Relaxed structures: Ba2NiWO6

In Ba2NiWO6, every Ba atom was replaced by Sr or Pb. Each began in the structure of Ba2NiWO6, and the atoms and the lattice relaxed within its symmetry.

Pb2NiWO6 (Fm-3m), spin-polarized, unstable to distortion according to a learned potential, relaxed in r2SCAN (VASP):
{"group": "Fm-3m", "cell": {"a": 7.947}, "sites": [["Ni", "4b", 0, 0, 0.5], ["O", "24e", 0, 0, 0.2424], ["Pb", "8c", 0.25, 0.25, 0.25], ["W", "4a", 0, 0, 0]]}

Pb2NiWO6 (Fm-3m), spin-polarized, unstable to distortion according to a learned potential, relaxed in PBEsol (VASP):
{"group": "Fm-3m", "cell": {"a": 7.895}, "sites": [["Ni", "4b", 0, 0, 0.5], ["O", "24e", 0, 0, 0.244], ["Pb", "8c", 0.25, 0.25, 0.25], ["W", "4a", 0, 0, 0]]}
